Computed properties of CsVS3 (C2221)

This crystal was built from CsVSe3 (C2221) by replacing Se by S.

The geometry is from r2SCAN (our DFT code, 500 eV cutoff) under symmetry constraints. Values from the hybrid HSE06 (our DFT code), PBEsol (our DFT code) and the machine-learned potential PET-OMat-S follow a separate relaxation.

Computing times, on virtual CPUs of a shared AMD EPYC server
Method | k-points | One run
r2SCAN (our DFT code) | 5×5×6 | 1.8 min on 1 CPU
PBEsol (our DFT code) | 5×5×6 | 54 s on 1 CPU
r2SCAN+SOC (our DFT code) | 5×5×6 | 3.8 min on 4 CPUs
M06-SX (VASP) | 3×3×3 | not given
HSE06 (our DFT code) | 5×5×6 | 60 s on 6 CPUs
PET-OMat-S | n/a | under 1 s on 1 CPU
PBEsol+DMFT (w2dynamics) | 6×6×6 | not given
One run is the wall time to compute the 10-atom cell from scratch, at fixed geometry with those k-points, plus any analysis of its bands, orbitals and charges, which differs between methods. DMFT's k-points and times are for primitive cells, which can have fewer atoms, and one run covers its bands and all the iterations of its loop.

A machine-learned potential finds that this structure, once disturbed, distorts and gains at least 17 meV per atom. The formation energy's elemental references include the S8 molecule.

{"space_group": "C2221 (No. 20)", "abc_angstrom": [7.396, 12.805, 5.584], "angles": [90, 90, 90], "sites": [["V", "4a", 0.5604, 0, 0], ["S", "4b", 0, 0.6412, 0.25], ["S", "8c", 0.2274, 0.4278, 0.2656], ["Cs", "4b", 0, 0.1747, 0.25]]}

V has 4 S at 2.14 to 2.33 Å.

At 0 K, r2SCAN finds it unstable, with imaginary vibration at the zone centre (down to 84i cm⁻¹), though PBEsol finds no imaginary vibration at the zone centre.

Band gap (eV): r2SCAN gives 0.00, HSE06 gives 0.33, PBEsol gives 0.00
Formation energy (eV/atom): r2SCAN gives −1.180, HSE06 gives −1.065, PBEsol gives −1.043, PET-OMat-S gives −0.978
Volume per atom (Å³): r2SCAN gives 26.44, HSE06 gives 26.93, PBEsol gives 24.75, PET-OMat-S gives 27.79
Bulk modulus (GPa): PBEsol gives 23
Harmonic-mean electron mass (m_e): HSE06 gives 0.342
Harmonic-mean hole mass (m_e): HSE06 gives 0.97
Shear modulus (GPa): PBEsol gives 13
Debye temperature from elasticity (K): PBEsol gives 212

It has no band gap in r2SCAN. MN12-L in the program VASP has no result, as it failed a test of convergence. Dynamical mean-field theory (PBEsol+DMFT in w2dynamics; U = 4.9 eV and J = 0.64 eV on V d; a static U of 3 eV on S p) describes the paramagnet at 600 K. Such results depend on U and J, and some true Mott insulators stay metals. The paramagnet is a semimetal, or has a gap too narrow to survive at this temperature. It has no large unscreened d moment.